Relaxed structures: Ga2AlNP2

One point defect at a time was put into Ga2AlNP2: Ga-on-Al antisite (next to 1 N); Al-on-P antisite (site 2 of 4); Ga vacancy (site 1 of 4). The perfect cell has 36 atoms. Its lattice was held, and the atoms relaxed.

Ga2AlNP2 (Cm), relaxed in r2SCAN+rVV10:
{"group": "Cm", "cell": {"a": 12.291, "b": 3.617, "c": 10.205, "beta": 115.35}, "sites": [["Al", "2a", 0.2789, 0.5, 0.8657], ["Al", "2a", 0.4274, 0, 0.1089], ["Ga", "2a", 0.0787, 0.5, 0.8853], ["Ga", "2a", 0.087, 0, 0.4834], ["Ga", "2a", 0.2275, 0, 0.137], ["Ga", "2a", 0.4086, 0.5, 0.5167], ["N", "2a", 0.0532, 0, 0.9794], ["N", "2a", 0.4426, 0.5, 0.0232], ["P", "2a", 0.0882, 0.5, 0.3429], ["P", "2a", 0.2425, 0.5, 0.291], ["P", "2a", 0.2556, 0, 0.7095], ["P", "2a", 0.4097, 0, 0.6572]]}

A neutral Ga-on-Al antisite (next to 1 N) in Ga2AlNP2 (Cm), 36-atom cell, relaxed in r2SCAN:
36
Lattice="6.1571 5.4381 0.0473 -6.1571 5.4381 -0.0473 -4.4488 0 9.2195" pbc="T T T"
N -0.804 3.625 0.202
N 5.353 5.439 0.25
N -0.804 7.251 0.221
Al -1.379 1.813 0.998
Al -1.384 5.457 0.981
Al -1.384 9.044 0.981
Ga 2.198 3.632 1.31
Ga -3.959 5.431 1.263
Ga 2.189 7.251 1.299
P -4.472 3.623 2.673
P 1.685 5.441 2.72
P -4.468 7.251 2.67
P -0.441 1.813 3.168
P -0.445 5.44 3.159
P -0.445 9.061 3.159
Ga -7.234 5.433 4.408
Ga -1.076 3.63 4.455
Ga -1.078 7.251 4.457
Ga -3.419 3.629 4.762
Ga 2.738 5.435 4.809
Ga -3.421 7.251 4.762
P -4.03 1.813 6.053
P -4.03 5.44 6.059
P -4.03 9.061 6.059
P -6.157 5.423 6.503
P 0 3.641 6.551
P -0.002 7.251 6.557
Ga -6.654 7.251 7.883
Al -6.562 3.622 7.954
Al -0.405 5.442 8.001
Ga -2.993 1.813 8.179
Ga -2.961 5.444 8.177
Ga -2.961 9.058 8.177
N -3.689 3.619 9.045
N -9.846 5.445 8.998
N -3.708 7.251 9.047

A neutral Ga-on-Al antisite (next to 1 N) in Ga2AlNP2 (Cm), 36-atom cell, relaxed in PBEsol:
36
Lattice="6.1415 5.4287 0.069 -6.1415 5.4287 -0.069 -4.4044 0 9.1606" pbc="T T T"
N -0.771 3.619 0.214
N -0.776 7.238 0.227
N 5.37 5.428 0.283
Al -1.352 1.81 0.992
Al -1.364 5.447 0.973
Al -1.364 9.03 0.973
Ga -3.94 5.417 1.199
Ga 2.202 3.631 1.268
Ga 2.194 7.238 1.252
P -4.438 3.614 2.62
P -4.431 7.238 2.613
P 1.703 5.434 2.689
P -0.417 1.81 3.163
P -0.426 5.433 3.152
P -0.426 9.043 3.152
Ga -7.192 5.423 4.382
Ga -1.05 3.625 4.451
Ga -1.053 7.238 4.457
Ga -3.397 3.621 4.708
Ga -3.401 7.238 4.707
Ga 2.744 5.427 4.777
P -4.004 1.81 6.004
P -4.006 5.43 6.006
P -4.006 9.047 6.006
P 0.01 3.64 6.546
P -6.131 5.408 6.477
P 0.009 7.238 6.555
Al -6.536 3.613 7.943
Ga -6.617 7.238 7.86
Al -0.395 5.435 8.012
Ga -2.969 1.81 8.127
Ga -2.945 5.434 8.121
Ga -2.945 9.043 8.121
N -9.806 5.433 8.909
N -3.665 3.615 8.978
N -3.687 7.238 8.975

A neutral Ga-on-Al antisite (next to 1 N) in Ga2AlNP2 (Cm), 36-atom cell, relaxed in r2SCAN+rVV10:
36
Lattice="6.1454 5.4252 0.0475 -6.1454 5.4252 -0.0475 -4.4396 0 9.1882" pbc="T T T"
N -0.801 3.616 0.205
N -0.802 7.234 0.222
N 5.345 5.426 0.253
Al -1.373 1.808 0.996
Al -1.379 5.443 0.979
Al -1.379 9.024 0.979
Ga 2.197 3.624 1.299
Ga -3.948 5.418 1.252
Ga 2.188 7.234 1.288
P -4.459 3.614 2.659
P 1.686 5.428 2.707
P -4.456 7.234 2.656
P -0.438 1.808 3.16
P -0.443 5.428 3.151
P -0.443 9.039 3.151
Ga -1.073 3.622 4.444
Ga -7.219 5.42 4.396
Ga -1.075 7.234 4.445
Ga -3.411 3.62 4.743
Ga -3.414 7.234 4.742
Ga 2.734 5.422 4.791
P -4.022 1.808 6.031
P -4.023 5.427 6.037
P -4.023 9.04 6.037
P -0.003 3.633 6.533
P -6.149 5.409 6.485
P -0.005 7.234 6.539
Al -6.556 3.613 7.934
Ga -6.645 7.234 7.861
Al -0.41 5.429 7.981
Ga -2.959 5.431 8.148
Ga -2.959 9.036 8.148
Ga -2.988 1.808 8.15
N -3.681 3.611 9.011
N -9.827 5.431 8.963
N -3.701 7.234 9.012

A neutral Al-on-P antisite (site 2 of 4) in Ga2AlNP2 (Cm), 36-atom cell, relaxed in r2SCAN:
36
Lattice="6.1571 5.4381 0.0473 -6.1571 5.4381 -0.0473 -4.4488 0 9.2195" pbc="T T T"
N -0.822 3.632 0.225
N -0.791 7.251 0.213
N 5.335 5.432 0.273
Al -1.379 1.813 0.986
Al -1.367 5.447 1.01
Al -1.367 9.055 1.01
Ga -3.953 5.456 1.217
Ga 2.216 7.251 1.24
Ga 2.205 3.608 1.264
P -4.424 3.617 2.626
P 1.733 5.447 2.673
P -4.499 7.251 2.654
P -0.465 1.813 3.168
P -0.382 5.445 3.157
P -0.382 9.057 3.157
Ga -7.196 5.409 4.409
Ga -1.08 7.251 4.437
Ga -1.039 3.655 4.456
Ga -3.372 3.672 4.667
Ga 2.786 5.392 4.715
Ga -3.428 7.251 4.728
Al -4.106 1.813 6.068
P -4.038 5.422 6.064
P -4.038 9.08 6.064
P -6.159 5.436 6.523
P -0.002 3.628 6.57
P -0.166 7.251 6.615
Al -6.605 3.635 7.99
Al -0.448 5.429 8.037
Al -6.56 7.251 7.988
Ga -2.968 1.813 8.246
Ga -2.984 5.417 8.198
Ga -2.984 9.084 8.198
N -9.905 5.416 9.013
N -3.699 7.251 9.031
N -3.747 3.648 9.06

A neutral Al-on-P antisite (site 2 of 4) in Ga2AlNP2 (Cm), 36-atom cell, relaxed in PBEsol:
36
Lattice="6.1415 5.4287 0.069 -6.1415 5.4287 -0.069 -4.4044 0 9.1606" pbc="T T T"
N -0.794 3.623 0.239
N -0.765 7.238 0.226
N 5.348 5.425 0.309
Al -1.354 1.81 0.984
Al -1.338 5.441 1.009
Al -1.338 9.036 1.009
Ga -3.926 5.452 1.142
Ga 2.216 3.595 1.211
Ga 2.224 7.238 1.192
P -4.382 3.612 2.562
P 1.759 5.436 2.631
P -4.465 7.238 2.595
P -0.447 1.81 3.169
P -0.352 5.434 3.155
P -0.352 9.042 3.155
Ga -7.149 5.397 4.39
Ga -1.04 7.238 4.438
Ga -1.008 3.651 4.459
Ga -3.346 3.686 4.609
Ga 2.795 5.362 4.678
Ga -3.399 7.238 4.67
Al -4.09 1.81 5.985
P -4.015 5.418 6.012
P -4.015 9.058 6.012
P -6.133 5.427 6.505
P 0.009 3.621 6.574
P -0.155 7.238 6.63
Al -6.585 3.635 7.986
Al -6.539 7.238 7.975
Ga -2.976 5.41 8.142
Al -0.443 5.413 8.055
Ga -2.976 9.067 8.142
Ga -2.965 1.81 8.191
N -9.874 5.416 8.912
N -3.733 3.632 8.981
N -3.679 7.238 8.961

A neutral Al-on-P antisite (site 2 of 4) in Ga2AlNP2 (Cm), 36-atom cell, relaxed in r2SCAN+rVV10:
36
Lattice="6.1454 5.4252 0.0475 -6.1454 5.4252 -0.0475 -4.4396 0 9.1882" pbc="T T T"
N -0.819 3.622 0.229
N -0.788 7.234 0.218
N 5.326 5.42 0.277
Al -1.373 1.808 0.985
Al -1.361 5.433 1.01
Al -1.361 9.034 1.01
Ga -3.941 5.444 1.203
Ga 2.216 7.234 1.227
Ga 2.205 3.598 1.25
P -4.41 3.609 2.61
P -4.489 7.234 2.639
P 1.736 5.433 2.658
P -0.464 1.808 3.162
P -0.377 5.431 3.15
P -0.377 9.036 3.15
Ga -1.035 3.647 4.448
Ga -7.18 5.395 4.4
Ga -1.076 7.234 4.425
Ga -3.363 3.665 4.648
Ga 2.782 5.377 4.695
Ga -3.421 7.234 4.707
Al -4.102 1.808 6.039
P -4.031 5.41 6.04
P -4.031 9.057 6.04
P -6.149 5.423 6.507
P -0.004 3.618 6.554
P -0.169 7.234 6.599
Al -6.599 3.627 7.972
Al -0.454 5.415 8.02
Al -6.555 7.234 7.97
Ga -2.967 1.808 8.214
Ga -2.982 5.405 8.167
Ga -2.982 9.063 8.167
N -3.741 3.638 9.025
N -9.886 5.404 8.977
N -3.692 7.234 8.995

A neutral Ga vacancy (site 1 of 4) in Ga2AlNP2 (Cm), 36-atom cell, relaxed in r2SCAN:
35
Lattice="6.1571 5.4381 0.0473 -6.1571 5.4381 -0.0473 -4.4488 0 9.2195" pbc="T T T"
N -0.971 3.552 0.129
N 0.413 4.326 0.168
N 5.187 5.511 0.176
N -0.624 7.251 0.225
N 0.413 10.176 0.168
Al -1.346 1.813 0.912
Al -0.99 5.385 0.907
Al -0.99 9.117 0.907
Ga -4.054 5.432 1.018
Ga 2.103 3.632 1.065
Ga 2.257 7.251 1.287
P -4.522 7.251 2.532
P -4.384 3.649 2.704
P 1.773 5.415 2.752
P -0.463 1.813 3.126
P -0.371 5.402 3.17
P -0.371 9.1 3.17
Ga -7.259 5.445 4.436
Ga -1.025 7.251 4.432
Ga -1.102 3.619 4.483
Ga -3.414 7.251 4.641
Ga -3.445 3.534 4.847
Ga 2.712 5.53 4.895
P -4.096 5.47 6.009
P -4.096 9.032 6.009
P -3.884 1.813 6.339
P -6.213 5.499 6.55
P 0.087 7.251 6.486
P -0.056 3.564 6.597
Al -6.64 3.597 7.881
Al -0.482 5.466 7.928
Ga -3.029 5.533 8.115
Ga -3.029 8.968 8.115
Al -6.538 7.251 8.191
N -3.595 7.251 9.03

A neutral Ga vacancy (site 1 of 4) in Ga2AlNP2 (Cm), 36-atom cell, relaxed in PBEsol:
35
Lattice="6.1415 5.4287 0.069 -6.1415 5.4287 -0.069 -4.4044 0 9.1606" pbc="T T T"
N -0.929 3.542 0.129
N 0.403 4.312 0.167
N 5.213 5.506 0.198
N -0.619 7.238 0.232
N 0.403 10.164 0.167
Al -1.316 1.81 0.907
Al -1.002 5.385 0.917
Al -1.002 9.091 0.917
Ga 2.119 3.626 1.029
Ga -4.022 5.422 0.96
Ga 2.261 7.238 1.234
P -4.497 7.238 2.473
P -4.335 3.645 2.643
P 1.806 5.403 2.712
P -0.451 1.81 3.13
P -0.334 5.382 3.164
P -0.334 9.094 3.164
Ga -7.219 5.431 4.417
Ga -0.988 7.238 4.41
Ga -1.077 3.617 4.486
Ga -3.384 7.238 4.574
Ga -3.428 3.515 4.802
Ga 2.713 5.533 4.871
P -4.073 5.461 5.945
P -4.073 9.015 5.945
P -3.848 1.81 6.323
P -6.185 5.494 6.528
P 0.104 7.238 6.469
P -0.044 3.554 6.597
Al -6.608 3.584 7.859
Al -0.466 5.464 7.928
Ga -3.015 5.522 8.049
Ga -3.015 8.954 8.049
Al -6.551 7.238 8.176
N -3.586 7.238 8.957

A neutral Ga vacancy (site 1 of 4) in Ga2AlNP2 (Cm), 36-atom cell, relaxed in r2SCAN+rVV10:
35
Lattice="6.1454 5.4252 0.0475 -6.1454 5.4252 -0.0475 -4.4396 0 9.1882" pbc="T T T"
N -0.966 3.542 0.13
N 0.415 4.314 0.164
N 5.18 5.5 0.177
N -0.629 7.234 0.228
N 0.415 10.153 0.164
Al -1.339 1.808 0.911
Al -0.991 5.373 0.905
Al -0.991 9.094 0.905
Ga 2.105 3.619 1.049
Ga -4.04 5.423 1.001
Ga 2.254 7.234 1.272
P -4.512 7.234 2.517
P -4.366 3.641 2.69
P 1.779 5.401 2.737
P -0.462 1.808 3.122
P -0.364 5.386 3.161
P -0.364 9.081 3.161
Ga -7.244 5.429 4.426
Ga -1.016 7.234 4.418
Ga -1.098 3.613 4.473
Ga -3.403 7.234 4.618
Ga -3.437 3.522 4.834
Ga 2.708 5.52 4.881
P -4.092 5.458 5.983
P -4.092 9.009 5.983
P -3.863 1.808 6.339
P -6.207 5.491 6.534
P 0.094 7.234 6.467
P -0.061 3.551 6.582
Al -6.632 3.587 7.857
Al -0.486 5.455 7.905
Ga -3.028 5.521 8.081
Ga -3.028 8.946 8.081
Al -6.554 7.234 8.181
N -3.594 7.234 8.995
